Monoclinic Cs3RbCu2As2 from first principles

The starting structure is a calculated one from the Open Quantum Materials Database.

The geometry is from r2SCAN (our DFT code, 500 eV cutoff) under symmetry constraints. Single-point runs followed with the hybrid HSE06 (our DFT code). Values from PBEsol (our DFT code) follow a separate relaxation.

Computing times, on virtual CPUs of a shared AMD EPYC server
Method | k-points | One run
r2SCAN (our DFT code) | 5×4×4 | 1.8 min on 1 CPU
PBEsol (our DFT code) | 5×4×4 | 48 s on 1 CPU
r2SCAN+D3(BJ) (our DFT code) | 5×4×4 | 58 s on 1 CPU
HSE06 (our DFT code) | 3×3×2 | 67 s on 1 CPU
DSH (our DFT code) | 3×3×2 | 86 s on 1 CPU
One run is the wall time to compute the 8-atom cell from scratch, at fixed geometry with those k-points, plus any analysis of its bands, orbitals and charges, which differs between methods. One run of DSH (our DFT code) leaves out the run for its permittivity.

Property | Method and value
Band gap (eV) | r2SCAN gives 1.07, HSE06 gives 1.58, PBEsol gives 0.81
Formation energy (eV/atom) | r2SCAN gives −0.428, PBEsol gives −0.300
Volume per atom (Å³) | r2SCAN gives 34.12, PBEsol gives 32.45
Bulk modulus (GPa) | PBEsol gives 19
Harmonic-mean electron mass (m_e) | r2SCAN gives 0.426, PBEsol gives 0.404
Harmonic-mean hole mass (m_e) | r2SCAN gives 1.16, PBEsol gives 1.05

In r2SCAN the gap is indirect; the valence edge is mainly As p and Cu d. Local-orbital vdW-DF2 in the program SIESTA disagrees on the harmonic-mean electron mass, giving 0.230 m_e. The hybrid DSH in our DFT code disagrees on the band gap, giving 2.07 eV.

At 0 K, r2SCAN finds no imaginary vibration at the zone centre.

The crystal is monoclinic (Pm). Its primitive cell in JSON:
{"lattice_angstrom": [[6.404, 0.0, -0.1249], [0.0, 6.3918, 0.0], [-2.4254, 0.0, 6.7159]], "species": ["Cu", "Cu", "As", "As", "Rb", "Cs", "Cs", "Cs"], "fractional": [[0.4922, 0.2477, 0.8218], [0.4922, 0.7523, 0.8218], [0.2908, 0.0, 0.5904], [0.6783, 0.5, 0.0563], [0.2928, 0.5, 0.3396], [0.031, 0.0, 0.9921], [0.6839, 0.0, 0.3161], [0.9538, 0.5, 0.6607]]}